Relaxed structures: Ga3Al3P5Sb

In Ga3Al3P5Sb, one Al atom in 9 (site 1 of 3) was replaced by Si or Zn. All runs used one cell of 36 atoms, in which the atoms and the lattice relaxed.

Ga3Al3P5Sb (P3m1), relaxed in r2SCAN (our DFT code):
{"group": "P3m1", "cell": {"a": 3.931, "c": 19.478}, "sites": [["Al", "1a", 0, 0, 0.4928], ["Al", "1a", 0, 0, 0.8466], ["Al", "1c", "2/3", "1/3", 0.331], ["Ga", "1a", 0, 0, 0.1689], ["Ga", "1c", "2/3", "1/3", 0.0074], ["Ga", "1c", "2/3", "1/3", 0.6526], ["P", "1a", 0, 0, 0.0468], ["P", "1a", 0, 0, 0.3704], ["P", "1c", "2/3", "1/3", 0.2086], ["P", "1c", "2/3", "1/3", 0.5318], ["P", "1c", "2/3", "1/3", 0.885], ["Sb", "1a", 0, 0, 0.71]]}

Ga3Al3P5Sb (P3m1), relaxed in PBEsol (our DFT code):
{"group": "P3m1", "cell": {"a": 3.921, "c": 19.419}, "sites": [["Al", "1a", 0, 0, 0.4925], ["Al", "1a", 0, 0, 0.8473], ["Al", "1b", "1/3", "2/3", 0.3307], ["Ga", "1a", 0, 0, 0.169], ["Ga", "1b", "1/3", "2/3", 0.008], ["Ga", "1b", "1/3", "2/3", 0.6522], ["P", "1a", 0, 0, 0.0468], ["P", "1a", 0, 0, 0.37], ["P", "1b", "1/3", "2/3", 0.2083], ["P", "1b", "1/3", "2/3", 0.5315], ["P", "1b", "1/3", "2/3", 0.8855], ["Sb", "1a", 0, 0, 0.7104]]}

Ga3Al3P5Sb (P3m1), relaxed in GAM (VASP):
{"group": "P3m1", "cell": {"a": 3.959, "c": 19.613}, "sites": [["Al", "1a", 0, 0, 0.491], ["Al", "1a", 0, 0, 0.848], ["Al", "1b", "1/3", "2/3", 0.3313], ["Ga", "1a", 0, 0, 0.1702], ["Ga", "1b", "1/3", "2/3", 0.0083], ["Ga", "1b", "1/3", "2/3", 0.6511], ["P", "1a", 0, 0, 0.0477], ["P", "1a", 0, 0, 0.3697], ["P", "1b", "1/3", "2/3", 0.2101], ["P", "1b", "1/3", "2/3", 0.5295], ["P", "1b", "1/3", "2/3", 0.8851], ["Sb", "1a", 0, 0, 0.71]]}

Ga3Al3P5Sb (P3m1), relaxed in HSE06 (our DFT code):
{"group": "P3m1", "cell": {"a": 3.935, "c": 19.469}, "sites": [["Al", "1a", 0, 0, 0.4929], ["Al", "1a", 0, 0, 0.8462], ["Al", "1b", "1/3", "2/3", 0.3314], ["Ga", "1a", 0, 0, 0.1692], ["Ga", "1b", "1/3", "2/3", 0.0072], ["Ga", "1b", "1/3", "2/3", 0.6527], ["P", "1a", 0, 0, 0.0468], ["P", "1a", 0, 0, 0.3704], ["P", "1b", "1/3", "2/3", 0.209], ["P", "1b", "1/3", "2/3", 0.5315], ["P", "1b", "1/3", "2/3", 0.8847], ["Sb", "1a", 0, 0, 0.7098]]}

Si substituting for Al (site 1 of 3) in Ga3Al3P5Sb (P3m1), 1 in 9, relaxed in r2SCAN (our DFT code):
{"group": "P31m", "cell": {"a": 6.808, "c": 19.383}, "sites": [["Al", "1a", 0, 0, 0.5075], ["Al", "2b", "1/3", "2/3", 0.1536], ["Al", "2b", "1/3", "2/3", 0.5064], ["Al", "3c", 0, 0.6662, 0.6693], ["Ga", "1a", 0, 0, 0.8316], ["Ga", "2b", "1/3", "2/3", 0.8321], ["Ga", "3c", 0, 0.667, 0.3461], ["Ga", "3c", 0, 0.6674, 0.9929], ["P", "1a", 0, 0, 0.6302], ["P", "1a", 0, 0, 0.9542], ["P", "2b", "1/3", "2/3", 0.6294], ["P", "2b", "1/3", "2/3", 0.9551], ["P", "3c", 0, 0.6662, 0.7921], ["P", "3c", 0, 0.668, 0.4675], ["P", "3c", 0, 0.6704, 0.116], ["Sb", "1a", 0, 0, 0.2861], ["Sb", "2b", "1/3", "2/3", 0.2895], ["Si", "1a", 0, 0, 0.1509]]}

Si substituting for Al (site 1 of 3) in Ga3Al3P5Sb (P3m1), 1 in 9, relaxed in PBEsol (our DFT code):
{"group": "P31m", "cell": {"a": 6.791, "c": 19.323}, "sites": [["Al", "1a", 0, 0, 0.5078], ["Al", "2b", "1/3", "2/3", 0.1531], ["Al", "2b", "1/3", "2/3", 0.5064], ["Al", "3c", 0, 0.666, 0.6694], ["Ga", "1a", 0, 0, 0.8313], ["Ga", "2b", "1/3", "2/3", 0.8323], ["Ga", "3c", 0, 0.6672, 0.3462], ["Ga", "3c", 0, 0.6679, 0.9927], ["P", "1a", 0, 0, 0.6306], ["P", "1a", 0, 0, 0.954], ["P", "2b", "1/3", "2/3", 0.6295], ["P", "2b", "1/3", "2/3", 0.9554], ["P", "3c", 0, 0.666, 0.7924], ["P", "3c", 0, 0.6682, 0.4676], ["P", "3c", 0, 0.6721, 0.1158], ["Sb", "1a", 0, 0, 0.2854], ["Sb", "2b", "1/3", "2/3", 0.2891], ["Si", "1a", 0, 0, 0.1508]]}

Si substituting for Al (site 1 of 3) in Ga3Al3P5Sb (P3m1), 1 in 9, relaxed in GAM (VASP):
{"group": "P31m", "cell": {"a": 6.847, "c": 19.554}, "sites": [["Al", "1a", 0, 0, 0.5091], ["Al", "2b", "1/3", "2/3", 0.1526], ["Al", "2b", "1/3", "2/3", 0.5085], ["Al", "3c", 0, 0.6663, 0.6689], ["Ga", "1a", 0, 0, 0.83], ["Ga", "2b", "1/3", "2/3", 0.8305], ["Ga", "3c", 0, 0.6673, 0.3481], ["Ga", "3c", 0, 0.6676, 0.9921], ["P", "1a", 0, 0, 0.6306], ["P", "1a", 0, 0, 0.9526], ["P", "2b", "1/3", "2/3", 0.6301], ["P", "2b", "1/3", "2/3", 0.9536], ["P", "3c", 0, 0.6663, 0.7903], ["P", "3c", 0, 0.6677, 0.47], ["P", "3c", 0, 0.6715, 0.1157], ["Sb", "1a", 0, 0, 0.2858], ["Sb", "2b", "1/3", "2/3", 0.2897], ["Si", "1a", 0, 0, 0.1505]]}

Si substituting for Al (site 1 of 3) in Ga3Al3P5Sb (P3m1), 1 in 9, relaxed in HSE06 (VASP):
{"group": "P31m", "cell": {"a": 6.82, "c": 19.314}, "sites": [["Al", "1a", 0, 0, 0.5075], ["Al", "2b", "1/3", "2/3", 0.1527], ["Al", "2b", "1/3", "2/3", 0.5064], ["Al", "3c", 0, 0.6661, 0.6692], ["Ga", "1a", 0, 0, 0.8313], ["Ga", "2b", "1/3", "2/3", 0.8323], ["Ga", "3c", 0, 0.6668, 0.3457], ["Ga", "3c", 0, 0.6682, 0.9927], ["P", "1a", 0, 0, 0.6304], ["P", "1a", 0, 0, 0.9543], ["P", "2b", "1/3", "2/3", 0.6295], ["P", "2b", "1/3", "2/3", 0.9558], ["P", "3c", 0, 0.6661, 0.7923], ["P", "3c", 0, 0.6681, 0.4677], ["P", "3c", 0, 0.6732, 0.1164], ["Sb", "1a", 0, 0, 0.2859], ["Sb", "2b", "1/3", "2/3", 0.2891], ["Si", "1a", 0, 0, 0.1507]]}

Zn substituting for Al (site 1 of 3) in Ga3Al3P5Sb (P3m1), 1 in 9, relaxed in r2SCAN (our DFT code):
{"group": "P31m", "cell": {"a": 6.768, "c": 19.601}, "sites": [["Al", "1a", 0, 0, 0.5095], ["Al", "2b", "1/3", "2/3", 0.1468], ["Al", "2b", "1/3", "2/3", 0.5096], ["Al", "3c", 0, 0.6669, 0.6708], ["Ga", "1a", 0, 0, 0.8328], ["Ga", "2b", "1/3", "2/3", 0.832], ["Ga", "3c", 0, 0.6653, 0.9931], ["Ga", "3c", 0, 0.6708, 0.3504], ["P", "1a", 0, 0, 0.6304], ["P", "1a", 0, 0, 0.9535], ["P", "2b", "1/3", "2/3", 0.6305], ["P", "2b", "1/3", "2/3", 0.9525], ["P", "3c", 0, 0.6659, 0.1141], ["P", "3c", 0, 0.6664, 0.4696], ["P", "3c", 0, 0.667, 0.7918], ["Sb", "1a", 0, 0, 0.2848], ["Sb", "2b", "1/3", "2/3", 0.2873], ["Zn", "1a", 0, 0, 0.1463]]}

Zn substituting for Al (site 1 of 3) in Ga3Al3P5Sb (P3m1), 1 in 9, relaxed in PBEsol (our DFT code):
{"group": "P31m", "cell": {"a": 6.749, "c": 19.54}, "sites": [["Al", "1a", 0, 0, 0.5094], ["Al", "2b", "1/3", "2/3", 0.1467], ["Al", "2b", "1/3", "2/3", 0.5094], ["Al", "3c", 0, 0.6668, 0.6709], ["Ga", "1a", 0, 0, 0.8329], ["Ga", "2b", "1/3", "2/3", 0.8321], ["Ga", "3c", 0, 0.6655, 0.9933], ["Ga", "3c", 0, 0.6714, 0.3501], ["P", "1a", 0, 0, 0.6306], ["P", "1a", 0, 0, 0.9537], ["P", "2b", "1/3", "2/3", 0.6306], ["P", "2b", "1/3", "2/3", 0.9528], ["P", "3c", 0, 0.6665, 0.4695], ["P", "3c", 0, 0.667, 0.7921], ["P", "3c", 0, 0.6677, 0.1142], ["Sb", "1a", 0, 0, 0.2837], ["Sb", "2b", "1/3", "2/3", 0.2868], ["Zn", "1a", 0, 0, 0.1465]]}

Zn substituting for Al (site 1 of 3) in Ga3Al3P5Sb (P3m1), 1 in 9, relaxed in GAM (VASP):
{"group": "P31m", "cell": {"a": 6.815, "c": 19.799}, "sites": [["Al", "1a", 0, 0, 0.5113], ["Al", "2b", "1/3", "2/3", 0.1449], ["Al", "2b", "1/3", "2/3", 0.5117], ["Al", "3c", 0, 0.6669, 0.6706], ["Ga", "1a", 0, 0, 0.8311], ["Ga", "2b", "1/3", "2/3", 0.8304], ["Ga", "3c", 0, 0.6646, 0.9919], ["Ga", "3c", 0, 0.6703, 0.3532], ["P", "1a", 0, 0, 0.6311], ["P", "1a", 0, 0, 0.9521], ["P", "2b", "1/3", "2/3", 0.6315], ["P", "2b", "1/3", "2/3", 0.9508], ["P", "3c", 0, 0.6619, 0.1129], ["P", "3c", 0, 0.6661, 0.4728], ["P", "3c", 0, 0.667, 0.7901], ["Sb", "1a", 0, 0, 0.2866], ["Sb", "2b", "1/3", "2/3", 0.2877], ["Zn", "1a", 0, 0, 0.1431]]}

Zn substituting for Al (site 1 of 3) in Ga3Al3P5Sb (P3m1), 1 in 9, relaxed in HSE06 (our DFT code):
{"group": "P31m", "cell": {"a": 6.776, "c": 19.616}, "sites": [["Al", "1a", 0, 0, 0.5096], ["Al", "2b", "1/3", "2/3", 0.1466], ["Al", "2b", "1/3", "2/3", 0.5099], ["Al", "3c", 0, 0.667, 0.6707], ["Ga", "1a", 0, 0, 0.8325], ["Ga", "2b", "1/3", "2/3", 0.8315], ["Ga", "3c", 0, 0.665, 0.9929], ["Ga", "3c", 0, 0.6703, 0.3507], ["P", "1a", 0, 0, 0.6304], ["P", "1a", 0, 0, 0.9535], ["P", "2b", "1/3", "2/3", 0.6307], ["P", "2b", "1/3", "2/3", 0.9522], ["P", "3c", 0, 0.6643, 0.1139], ["P", "3c", 0, 0.6662, 0.4702], ["P", "3c", 0, 0.6671, 0.7915], ["Sb", "1a", 0, 0, 0.2854], ["Sb", "2b", "1/3", "2/3", 0.2872], ["Zn", "1a", 0, 0, 0.1463]]}
